Relaxed structures: LiNbO3

In LiNbO3, one Li atom in 8 was replaced by Sc, Zr or Hf. All runs used one cell of 40 atoms, in which the atoms and the lattice relaxed.

LiNbO3 (R3c), relaxed in r2SCAN+D3(BJ)-ATM:
{"group": "R3c", "cell": {"a": 5.119, "c": 13.849}, "sites": [["Li", "6a", 0, 0, 0.4999], ["Nb", "6a", 0, 0, 0.2822], ["O", "18b", 0.0108, 0.3766, 0.0524]]}

LiNbO3 (R3c), relaxed in r2SCANh:
{"group": "R3c", "cell": {"a": 5.123, "c": 13.845}, "sites": [["Li", "6a", 0, 0, 0.4999], ["Nb", "6a", 0, 0, 0.2179], ["O", "18b", 0.0451, 0.3435, 0.281]]}

Sc substituting for Li in LiNbO3 (R3c), 1 in 8, relaxed in r2SCAN:
{"group": "R3", "cell": {"a": 10.367, "c": 13.926}, "sites": [["Li", "3a", 0, 0, 0.4962], ["Li", "9b", 0.0057, 0.5018, 0.0041], ["Li", "9b", 0.1669, 0.8325, 0.8405], ["Nb", "3a", 0, 0, 0.2847], ["Nb", "3a", 0, 0, 0.786], ["Nb", "9b", 0.0088, 0.5081, 0.2884], ["Nb", "9b", 0.166, 0.3397, 0.1216], ["O", "9b", 0.0216, 0.8518, 0.7163], ["O", "9b", 0.0243, 0.1703, 0.2141], ["O", "9b", 0.0245, 0.353, 0.7155], ["O", "9b", 0.0255, 0.6717, 0.2156], ["O", "9b", 0.1477, 0.4783, 0.2142], ["O", "9b", 0.149, 0.6711, 0.7158], ["O", "9b", 0.1584, 0.0199, 0.8882], ["O", "9b", 0.1628, 0.1422, 0.3816], ["Sc", "3a", 0, 0, 0.9997]]}

Sc substituting for Li in LiNbO3 (R3c), 1 in 8, relaxed in PBEsol:
{"group": "R3", "cell": {"a": 10.361, "c": 13.856}, "sites": [["Li", "3a", 0, 0, 0.497], ["Li", "9b", 0.0061, 0.5021, 0.0051], ["Li", "9b", 0.1669, 0.8323, 0.842], ["Nb", "3a", 0, 0, 0.2867], ["Nb", "3a", 0, 0, 0.7867], ["Nb", "9b", 0.008, 0.5072, 0.2896], ["Nb", "9b", 0.1654, 0.3387, 0.123], ["O", "9b", 0.0217, 0.8523, 0.7158], ["O", "9b", 0.0254, 0.1704, 0.2133], ["O", "9b", 0.0257, 0.3537, 0.7147], ["O", "9b", 0.0263, 0.6712, 0.2147], ["O", "9b", 0.1464, 0.4776, 0.2136], ["O", "9b", 0.1485, 0.6706, 0.7148], ["O", "9b", 0.1582, 0.0206, 0.8875], ["O", "9b", 0.1633, 0.1409, 0.3806], ["Sc", "3a", 0, 0, 0.9999]]}

Sc substituting for Li in LiNbO3 (R3c), 1 in 8, relaxed in r2SCAN+D3(BJ)-ATM:
{"group": "R3", "cell": {"a": 10.334, "c": 13.893}, "sites": [["Li", "3a", 0, 0, 0.4959], ["Li", "9b", 0.0055, 0.5018, 0.0039], ["Li", "9b", 0.1667, 0.8324, 0.8402], ["Nb", "3a", 0, 0, 0.2848], ["Nb", "3a", 0, 0, 0.7861], ["Nb", "9b", 0.009, 0.5081, 0.2885], ["Nb", "9b", 0.1661, 0.3398, 0.1218], ["O", "9b", 0.0206, 0.8508, 0.7165], ["O", "9b", 0.0236, 0.1704, 0.2139], ["O", "9b", 0.0237, 0.3521, 0.7155], ["O", "9b", 0.0248, 0.6718, 0.2157], ["O", "9b", 0.149, 0.4793, 0.2143], ["O", "9b", 0.1492, 0.6714, 0.716], ["O", "9b", 0.1584, 0.0192, 0.8882], ["O", "9b", 0.1626, 0.1429, 0.3815], ["Sc", "3a", 0, 0, 0.9999]]}

Zr substituting for Li in LiNbO3 (R3c), 1 in 8, spin-polarized, relaxed in r2SCAN:
{"group": "R3", "cell": {"a": 10.409, "c": 13.962}, "sites": [["Li", "3a", 0, 0, 0.4936], ["Li", "9b", 0.0074, 0.5032, 0.0057], ["Li", "9b", 0.1661, 0.8316, 0.8435], ["Nb", "3a", 0, 0, 0.2842], ["Nb", "3a", 0, 0, 0.7852], ["Nb", "9b", 0.0122, 0.509, 0.2898], ["Nb", "9b", 0.167, 0.3425, 0.1234], ["O", "9b", 0.0185, 0.8505, 0.7156], ["O", "9b", 0.0247, 0.1697, 0.2124], ["O", "9b", 0.0264, 0.3538, 0.7141], ["O", "9b", 0.0268, 0.6722, 0.2156], ["O", "9b", 0.1472, 0.4793, 0.2122], ["O", "9b", 0.1501, 0.6715, 0.7154], ["O", "9b", 0.1565, 0.019, 0.8887], ["O", "9b", 0.1631, 0.1409, 0.3802], ["Zr", "3a", 0, 0, 0.0013]]}

Zr substituting for Li in LiNbO3 (R3c), 1 in 8, spin-polarized, relaxed in PBEsol (doubtful):
{"group": "R3", "cell": {"a": 10.392, "c": 13.919}, "sites": [["Li", "3a", 0, 0, 0.4963], ["Li", "9b", 0.0072, 0.5021, 0.0054], ["Li", "9b", 0.1684, 0.3371, 0.8422], ["Nb", "3a", 0, 0, 0.286], ["Nb", "3a", 0, 0, 0.7875], ["Nb", "9b", 0.0111, 0.509, 0.2904], ["Nb", "9b", 0.1664, 0.3414, 0.1241], ["O", "9b", 0.022, 0.8534, 0.7143], ["O", "9b", 0.0255, 0.6697, 0.2142], ["O", "9b", 0.027, 0.3555, 0.7147], ["O", "9b", 0.027, 0.171, 0.2135], ["O", "9b", 0.147, 0.4771, 0.2135], ["O", "9b", 0.1511, 0.6716, 0.7163], ["O", "9b", 0.1593, 0.0188, 0.887], ["O", "9b", 0.1633, 0.1405, 0.3802], ["Zr", "3a", 0, 0, 0.9972]]}

Zr substituting for Li in LiNbO3 (R3c), 1 in 8, spin-polarized, relaxed in r2SCAN+D3(BJ)-ATM:
{"group": "R3", "cell": {"a": 10.377, "c": 13.931}, "sites": [["Li", "3a", 0, 0, 0.4933], ["Li", "9b", 0.0073, 0.5032, 0.0054], ["Li", "9b", 0.1659, 0.8316, 0.843], ["Nb", "3a", 0, 0, 0.2842], ["Nb", "3a", 0, 0, 0.7853], ["Nb", "9b", 0.0125, 0.5091, 0.2898], ["Nb", "9b", 0.1673, 0.3427, 0.1234], ["O", "9b", 0.0176, 0.8495, 0.7158], ["O", "9b", 0.024, 0.1699, 0.2122], ["O", "9b", 0.0256, 0.3529, 0.7142], ["O", "9b", 0.0261, 0.6724, 0.2158], ["O", "9b", 0.1486, 0.4804, 0.2124], ["O", "9b", 0.15, 0.672, 0.7157], ["O", "9b", 0.1566, 0.0183, 0.8888], ["O", "9b", 0.1628, 0.1416, 0.3801], ["Zr", "3a", 0, 0, 0.0016]]}

Hf substituting for Li in LiNbO3 (R3c), 1 in 8, spin-polarized, relaxed in r2SCAN:
{"group": "R3", "cell": {"a": 10.39, "c": 13.998}, "sites": [["Hf", "3a", 0, 0, 0.9972], ["Li", "3a", 0, 0, 0.4926], ["Li", "9b", 0.0084, 0.5017, 0.004], ["Li", "9b", 0.1665, 0.3343, 0.8423], ["Nb", "3a", 0, 0, 0.2825], ["Nb", "3a", 0, 0, 0.7832], ["Nb", "9b", 0.0126, 0.5102, 0.2893], ["Nb", "9b", 0.1686, 0.3432, 0.1224], ["O", "9b", 0.0166, 0.848, 0.7156], ["O", "9b", 0.0241, 0.1704, 0.2151], ["O", "9b", 0.0242, 0.6728, 0.2163], ["O", "9b", 0.0275, 0.3551, 0.715], ["O", "9b", 0.1463, 0.4779, 0.2129], ["O", "9b", 0.1539, 0.6714, 0.7165], ["O", "9b", 0.1558, 0.0184, 0.8883], ["O", "9b", 0.1621, 0.142, 0.382]]}

Hf substituting for Li in LiNbO3 (R3c), 1 in 8, spin-polarized, relaxed in r2SCAN+D3(BJ)-ATM:
{"group": "R3", "cell": {"a": 10.356, "c": 13.965}, "sites": [["Hf", "3a", 0, 0, 0.9974], ["Li", "3a", 0, 0, 0.4923], ["Li", "9b", 0.0084, 0.5016, 0.0037], ["Li", "9b", 0.1664, 0.3342, 0.8417], ["Nb", "3a", 0, 0, 0.2825], ["Nb", "3a", 0, 0, 0.7832], ["Nb", "9b", 0.013, 0.5103, 0.2894], ["Nb", "9b", 0.169, 0.3434, 0.1225], ["O", "9b", 0.0154, 0.8467, 0.7159], ["O", "9b", 0.0234, 0.673, 0.2164], ["O", "9b", 0.0234, 0.1707, 0.215], ["O", "9b", 0.027, 0.3543, 0.7151], ["O", "9b", 0.1478, 0.479, 0.213], ["O", "9b", 0.154, 0.6719, 0.7168], ["O", "9b", 0.1559, 0.018, 0.8883], ["O", "9b", 0.1618, 0.1427, 0.3819]]}
